Orthorhombic La6GaPb2 from first principles

This crystal was built from La6GeSb2 (Amm2) by replacing Sb by Pb, then replacing Ge by Ga.

Method
Structure relaxed by r2SCAN in our DFT code. Relaxed separately: the hybrid HSE06 (our DFT code), PBEsol (our DFT code) and the machine-learned potential SevenNet-l3i5.

Computing times, on virtual CPUs of a shared AMD EPYC server
Method | k-points | One run
r2SCAN (our DFT code) | 7×4×4 | 2.6 min on 1 CPU
r2SCAN (VASP) | 7×4×4 | not given
PBEsol (our DFT code) | 7×4×4 | 78 s on 1 CPU
LAK (VASP) | 7×4×4 | not given
HSE06 (our DFT code) | 7×4×4 | 83 s on 6 CPUs
SevenNet-l3i5 | n/a | under 1 s on 1 CPU
One run is the wall time to compute the 9-atom cell from scratch, at fixed geometry with those k-points, plus any analysis of its bands, orbitals and charges, which differs between methods.

To within 0.02 Å, the relaxed crystal has the higher symmetry P-62m. In a test of crystals so near a higher symmetry, about one in twenty had stopped over 1 meV per atom short of its minimum. HSE06 tends to make a metal's bands too wide and its moments too large, so a GGA is often nearer to measurement. The density of states is a broadened average over interpolated bands, and can be 20% or more from the value at the Fermi level itself.

Structure
The crystal is orthorhombic, Amm2 (No. 38), with a = 4.923 Å, b = 14.420 Å, c = 8.327 Å. Its sites are Ga 2a (0, 0, 0.448); Pb 4e (1/2, 1/3, 0.448); La 2a (0, 0, 0.024), 2b (1/2, 0, 0.663), 4d (0, 0.2881, 0.159), 4e (1/2, 0.1075, 0.340).

Properties
Property | Method and value
Formation energy (eV/atom) | r2SCAN gives −0.599, HSE06 gives −0.584, PBEsol gives −0.487, SevenNet-l3i5 gives −0.501
Volume per atom (Å³) | r2SCAN gives 32.84, HSE06 gives 32.92, PBEsol gives 31.21, SevenNet-l3i5 gives 33.61
Bulk modulus (GPa) | SevenNet-l3i5 gives 39
Density of states at E_F (states/eV per atom) | r2SCAN gives 0.96, HSE06 gives 0.84, PBEsol gives 0.97

It has no band gap in r2SCAN, and the states at the Fermi level are mainly La d. It has none in HSE06 either.

Stability
At 0 K, SevenNet-l3i5 finds no imaginary vibration in a supercell of 72 atoms.